Relaxed structures: Li2AgSn2

In Li2AgSn2, every Li atom was replaced by Mg, Cd or Au. Each began in the structure of Li2AgSn2, and the atoms and the lattice relaxed within its symmetry.

Mg2AgSn2 (I41/amd), held on the lattice of Li2AgSn2, relaxed in PBEsol (VASP):
{"group": "I4_1/amd", "origin": 2, "cell": {"a": 4.551, "c": 19.806}, "sites": [["Ag", "4a", 0, 0.25, 0.875], ["Mg", "8e", 0, 0.25, 0.0518], ["Sn", "8e", 0, 0.25, 0.2022]]}
